Crystal record: Ta3Nb3Co4Cu2 (I4/mmm)

Ta3Nb3Co4Cu2 was derived from Ti3Co2Cu (P4/mmm) by replacing Ti by Ta, then replacing 50% of the Ta by Nb in an ordered pattern.

We optimised the atoms and lattice with plane-wave r2SCAN in our DFT code, keeping the symmetry. For comparison we relaxed it with the hybrid HSE06 (our DFT code), PBEsol (our DFT code) and the machine-learned potential MACE-MPA-0.

Computing times, on virtual CPUs of a shared AMD EPYC server
Method | k-points | One run
r2SCAN (our DFT code) | 9×9×9 | 2.1 min on 1 CPU
r2SCAN (VASP) | 9×9×9 | not given
PBEsol (our DFT code) | 9×9×9 | 94 s on 1 CPU
r2SCAN (our DFT code, second run) | 9×9×9 | 85 s on 1 CPU
HSE12s (our DFT code) | 9×9×9 | 2.5 min on 16 CPUs
HSE06 (our DFT code) | 9×9×9 | 70 s on 16 CPUs
MACE-MPA-0 | n/a | under 1 s on 1 CPU
One run is the wall time to compute the 12-atom cell from scratch, at fixed geometry with those k-points, plus any analysis of its bands, orbitals and charges, which differs between methods.

The properties listed below are for a state with no moment on Co. HSE06 tends to make a metal's bands too wide and its moments too large, so a GGA is often nearer to measurement. The density of states is a broadened average over interpolated bands, and can be 20% or more from the value at the Fermi level itself. The k-mesh alone can make changes of about 3% in the density of states, so its trend here is hardly resolved.

{"space_group": "I4/mmm (No. 139)", "abc_angstrom": [3.908, 3.908, 22.269], "angles": [90, 90, 90], "sites": [["Nb", "2a", 0, 0, 0], ["Ta", "2b", 0, 0, 0.5], ["Ta", "4e", 0, 0, 0.1599], ["Nb", "4e", 0, 0, 0.3374], ["Co", "8g", 0, 0.5, 0.0817], ["Cu", "4d", 0, 0.5, 0.25]]}

Method | Formation energy (eV/atom) | Volume per atom (Å³) | Bulk modulus (GPa) | Density of states within 0.4 eV of E_F (states/eV per atom)
r2SCAN | 0.064 | 14.17 | n/a | 0.97
HSE06 | 0.221 | 14.23 | n/a | 0.61
PBEsol | −0.037 | 13.94 | n/a | 1.02
MACE-MPA-0 | −0.035 | 14.48 | 175 | n/a

It has no band gap in r2SCAN, and the states at the Fermi level are mainly Co d, Nb d and Ta d. It has none in HSE12s or HSE06 either.

At 0 K, PBEsol finds no imaginary vibration at the zone centre. In r2SCAN it is unstable against its elements.